Relaxed structures: Ge5SnS5Se

Biaxial strain was applied to Ge5SnS5Se in the (10-10) plane. Positive strain is tensile. Indices refer to the conventional cell of the ordered crystal (P3m1). The atoms and the rest of the lattice relaxed, so that the only stress is the imposed one.

Ge5SnS5Se (P3m1), -1.5% biaxial strain in the (10-10) plane, relaxed in PBEsol (VASP) (doubtful: the cells may differ in a second way, such as a distortion that only some of them made, so their differences needn't come from the stated change):
{"group": "Cm", "cell": {"a": 6.811, "b": 3.767, "c": 19.042, "beta": 91.57}, "sites": [["Ge", "2a", 0.1469, 0.5, 0.6617], ["Ge", "2a", 0.151, 0.5, 0.1817], ["Ge", "2a", 0.3129, 0, 0.3413], ["Ge", "2a", 0.3231, 0, 0.8213], ["Ge", "2a", 0.4785, 0.5, 0.5015], ["S", "2a", 0.0155, 0, 0.2561], ["S", "2a", 0.0156, 0, 0.7361], ["S", "2a", 0.1814, 0.5, 0.4161], ["S", "2a", 0.348, 0, 0.5762], ["S", "2a", 0.3496, 0, 0.0967], ["Se", "2a", 0.1808, 0.5, 0.9025], ["Sn", "2a", 0.4969, 0.5, 0.0088]]}

Ge5SnS5Se (P3m1), -3% biaxial strain in the (10-10) plane, relaxed in PBEsol (VASP) (doubtful: the cells may differ in a second way, such as a distortion that only some of them made, so their differences needn't come from the stated change):
{"group": "Cm", "cell": {"a": 6.92, "b": 3.71, "c": 18.754, "beta": 92.19}, "sites": [["Ge", "2a", 0.1458, 0.5, 0.6609], ["Ge", "2a", 0.1481, 0.5, 0.1811], ["Ge", "2a", 0.3103, 0, 0.3406], ["Ge", "2a", 0.3226, 0, 0.8204], ["Ge", "2a", 0.4767, 0.5, 0.5008], ["S", "2a", 0.0162, 0, 0.2569], ["S", "2a", 0.0184, 0, 0.7368], ["S", "2a", 0.1827, 0.5, 0.4168], ["S", "2a", 0.3498, 0, 0.577], ["S", "2a", 0.3502, 0, 0.0972], ["Se", "2a", 0.1832, 0.5, 0.9033], ["Sn", "2a", 0.4961, 0.5, 0.0083]]}

Ge5SnS5Se (P3m1), -4.5% biaxial strain in the (10-10) plane, relaxed in PBEsol (VASP) (doubtful: the cells may differ in a second way, such as a distortion that only some of them made, so their differences needn't come from the stated change):
{"group": "Cm", "cell": {"a": 7.051, "b": 3.652, "c": 18.467, "beta": 93.03}, "sites": [["Ge", "2a", 0.1449, 0.5, 0.6605], ["Ge", "2a", 0.145, 0.5, 0.1807], ["Ge", "2a", 0.3079, 0, 0.3401], ["Ge", "2a", 0.3225, 0, 0.8203], ["Ge", "2a", 0.4749, 0.5, 0.5004], ["S", "2a", 0.0163, 0, 0.2573], ["S", "2a", 0.0216, 0, 0.737], ["S", "2a", 0.1841, 0.5, 0.4171], ["S", "2a", 0.3502, 0, 0.0973], ["S", "2a", 0.3517, 0, 0.5772], ["Se", "2a", 0.1853, 0.5, 0.9037], ["Sn", "2a", 0.4957, 0.5, 0.0084]]}

Ge5SnS5Se (P3m1), -4.5% biaxial strain in the (10-10) plane, other dimensions held, relaxed in PBEsol (VASP):
{"group": "Cm", "cell": {"a": 6.624, "b": 3.652, "c": 18.46, "beta": 90.0}, "sites": [["Ge", "2a", 0.0042, 0, 0.4995], ["Ge", "2a", 0.167, 0.5, 0.1808], ["Ge", "2a", 0.1722, 0.5, 0.6591], ["Ge", "2a", 0.3356, 0, 0.3399], ["Ge", "2a", 0.338, 0, 0.8177], ["S", "2a", 0.1636, 0.5, 0.4186], ["S", "2a", 0.33, 0, 0.1009], ["S", "2a", 0.3309, 0, 0.5778], ["S", "2a", 0.4966, 0.5, 0.2596], ["S", "2a", 0.4982, 0.5, 0.7365], ["Se", "2a", 0.1646, 0.5, 0.9029], ["Sn", "2a", 0.4993, 0.5, 0.0067]]}
